Relaxed structures: Ir2PtCuAl8

In Ir2PtCuAl8, one Cu atom in 4 was replaced by Fe or Zn. All runs used one cell of 48 atoms, in which the atoms and the lattice relaxed.

Ir2PtCuAl8 (P422), relaxed in r2SCAN (VASP):
{"group": "P422", "cell": {"a": 5.954, "c": 5.261}, "sites": [["Al", "8p", 0.1704, 0.3315, 0.7456], ["Cu", "1d", 0.5, 0.5, 0.5], ["Ir", "1b", 0, 0, 0.5], ["Ir", "1c", 0.5, 0.5, 0], ["Pt", "1a", 0, 0, 0]]}

Ir2PtCuAl8 (P422), relaxed in PBEsol (VASP):
{"group": "P422", "cell": {"a": 5.965, "c": 5.234}, "sites": [["Al", "8p", 0.1676, 0.3339, 0.7468], ["Cu", "1d", 0.5, 0.5, 0.5], ["Ir", "1b", 0, 0, 0.5], ["Ir", "1c", 0.5, 0.5, 0], ["Pt", "1a", 0, 0, 0]]}

Ir2PtCuAl8 (P422), relaxed in GAM (VASP):
{"group": "P422", "cell": {"a": 5.951, "c": 5.2}, "sites": [["Al", "8p", 0.1621, 0.3417, 0.7451], ["Cu", "1d", 0.5, 0.5, 0.5], ["Ir", "1b", 0, 0, 0.5], ["Ir", "1c", 0.5, 0.5, 0], ["Pt", "1a", 0, 0, 0]]}

Fe substituting for Cu in Ir2PtCuAl8 (P422), 1 in 4, relaxed in r2SCAN (VASP) (doubtful: the cells may differ in a second way, such as a distortion that only some of them made, so their differences needn't come from the stated change):
{"group": "I422", "cell": {"a": 12.028, "c": 10.801}, "sites": [["Al", "16k", 0.0828, 0.1626, 0.8841], ["Al", "16k", 0.0898, 0.3339, 0.1261], ["Al", "16k", 0.1127, 0.1295, 0.3761], ["Al", "16k", 0.1182, 0.37, 0.6228], ["Cu", "2a", 0, 0, 0], ["Cu", "4c", 0, 0.5, 0], ["Fe", "2b", 0, 0, 0.5], ["Ir", "4d", 0, 0.5, 0.25], ["Ir", "4e", 0, 0, 0.2427], ["Ir", "8g", 0.2451, 0.2451, 0.5], ["Pt", "8j", 0.2486, 0.2514, 0.25]]}

Fe substituting for Cu in Ir2PtCuAl8 (P422), 1 in 4, relaxed in PBEsol (VASP):
{"group": "I422", "cell": {"a": 11.887, "c": 10.527}, "sites": [["Al", "16k", 0.0831, 0.1596, 0.3819], ["Al", "16k", 0.0837, 0.1658, 0.8759], ["Al", "16k", 0.0838, 0.3345, 0.6248], ["Al", "16k", 0.0839, 0.3345, 0.1234], ["Cu", "2a", 0, 0, 0], ["Cu", "4c", 0, 0.5, 0], ["Fe", "2b", 0, 0, 0.5], ["Ir", "4d", 0, 0.5, 0.25], ["Ir", "4e", 0, 0, 0.2451], ["Ir", "8g", 0.2499, 0.2499, 0], ["Pt", "8j", 0.2492, 0.2508, 0.25]]}

Fe substituting for Cu in Ir2PtCuAl8 (P422), 1 in 4, relaxed in GAM (VASP):
{"group": "I422", "cell": {"a": 11.858, "c": 10.436}, "sites": [["Al", "16k", 0.0783, 0.3311, 0.1219], ["Al", "16k", 0.0788, 0.3298, 0.6248], ["Al", "16k", 0.0788, 0.1648, 0.3833], ["Al", "16k", 0.0796, 0.168, 0.8757], ["Cu", "2a", 0, 0, 0], ["Cu", "4c", 0, 0.5, 0], ["Fe", "2b", 0, 0, 0.5], ["Ir", "4d", 0, 0.5, 0.25], ["Ir", "4e", 0, 0, 0.2485], ["Ir", "8g", 0.249, 0.249, 0], ["Pt", "8j", 0.248, 0.252, 0.25]]}

Zn substituting for Cu in Ir2PtCuAl8 (P422), 1 in 4, relaxed in r2SCAN (VASP):
{"group": "I422", "cell": {"a": 11.955, "c": 10.473}, "sites": [["Al", "16k", 0.0834, 0.3344, 0.124], ["Al", "16k", 0.0835, 0.1716, 0.3746], ["Al", "16k", 0.0837, 0.1642, 0.876], ["Al", "16k", 0.0837, 0.3348, 0.6218], ["Cu", "2a", 0, 0, 0], ["Cu", "4c", 0, 0.5, 0], ["Ir", "4d", 0, 0.5, 0.25], ["Ir", "4e", 0, 0, 0.254], ["Ir", "8g", 0.2489, 0.2489, 0], ["Pt", "8j", 0.2489, 0.2511, 0.75], ["Zn", "2b", 0, 0, 0.5]]}

Zn substituting for Cu in Ir2PtCuAl8 (P422), 1 in 4, relaxed in PBEsol (VASP):
{"group": "I422", "cell": {"a": 11.971, "c": 10.433}, "sites": [["Al", "16k", 0.0822, 0.3331, 0.1242], ["Al", "16k", 0.0827, 0.1657, 0.8758], ["Al", "16k", 0.0828, 0.1721, 0.3739], ["Al", "16k", 0.0831, 0.3339, 0.6227], ["Cu", "2a", 0, 0, 0], ["Cu", "4c", 0, 0.5, 0], ["Ir", "4d", 0, 0.5, 0.25], ["Ir", "4e", 0, 0, 0.2535], ["Ir", "8g", 0.2491, 0.2491, 0], ["Pt", "8j", 0.2493, 0.2507, 0.75], ["Zn", "2b", 0, 0, 0.5]]}

Zn substituting for Cu in Ir2PtCuAl8 (P422), 1 in 4, relaxed in GAM (VASP):
{"group": "I422", "cell": {"a": 11.94, "c": 10.373}, "sites": [["Al", "16k", 0.0787, 0.1688, 0.8773], ["Al", "16k", 0.0791, 0.3308, 0.1234], ["Al", "16k", 0.0792, 0.1733, 0.3749], ["Al", "16k", 0.08, 0.3321, 0.6215], ["Cu", "2a", 0, 0, 0], ["Cu", "4c", 0, 0.5, 0], ["Ir", "4d", 0, 0.5, 0.25], ["Ir", "4e", 0, 0, 0.2523], ["Ir", "8g", 0.2496, 0.2496, 0], ["Pt", "8j", 0.249, 0.251, 0.75], ["Zn", "2b", 0, 0, 0.5]]}
